Relaxed structures: InGaS2

The amount of Zn in strained InGaS2 was varied, by putting it in place of one Ga atom in cells of 32 and 16 atoms. In each cell the atoms and the lattice normal to the strained plane relaxed.

Zn substituting for Ga in InGaS2 (P-3m1), under +0.75% of biaxial strain in the (0001) plane, 12.5% Zn, spin-polarized, relaxed in PBE+D3(BJ) (VASP):
{"group": "P3m1", "cell": {"a": 7.502, "c": 15.61}, "sites": [["Ga", "1c", "2/3", "1/3", 0.1591], ["Ga", "3d", 0.0055, 0.5028, 0.8406], ["Ga", "3d", 0.1667, 0.3335, 0.1587], ["In", "1a", 0, 0, 0.6791], ["In", "1c", "2/3", "1/3", 0.3277], ["In", "3d", 0.0024, 0.5012, 0.6725], ["In", "3d", 0.1667, 0.3335, 0.327], ["S", "1a", 0, 0, 0.0943], ["S", "1a", 0, 0, 0.4068], ["S", "1c", "2/3", "1/3", 0.5937], ["S", "1c", "2/3", "1/3", 0.9013], ["S", "3d", 0.0005, 0.5003, 0.4074], ["S", "3d", 0.165, 0.33, 0.5927], ["S", "3d", 0.1689, 0.3377, 0.9037], ["S", "3d", 0.5002, 0.0004, 0.0942], ["Zn", "1a", 0, 0, 0.8478]]}

Zn substituting for Ga in InGaS2 (P-3m1), under +0.75% of biaxial strain in the (0001) plane, 25% Zn, relaxed in PBE+D3(BJ) (VASP):
16
Lattice="1.8756 -3.2486 0 1.8756 3.2486 0 0 0 31.1182" pbc="T T T"
S 1.876 1.083 1.54
Ga 1.876 -1.083 2.559
In 1.876 -1.083 5.188
S 1.876 1.083 6.446
S 1.876 -1.083 9.354
In 1.876 1.083 10.624
Zn 1.876 1.083 13.288
S 1.876 -1.083 13.876
S 1.876 1.083 16.889
Ga 1.876 -1.083 17.902
In 1.876 -1.083 20.529
S 1.876 1.083 21.787
S 1.876 -1.083 24.732
In 1.876 1.083 25.985
Ga 1.876 1.083 28.612
S 1.876 -1.083 29.634
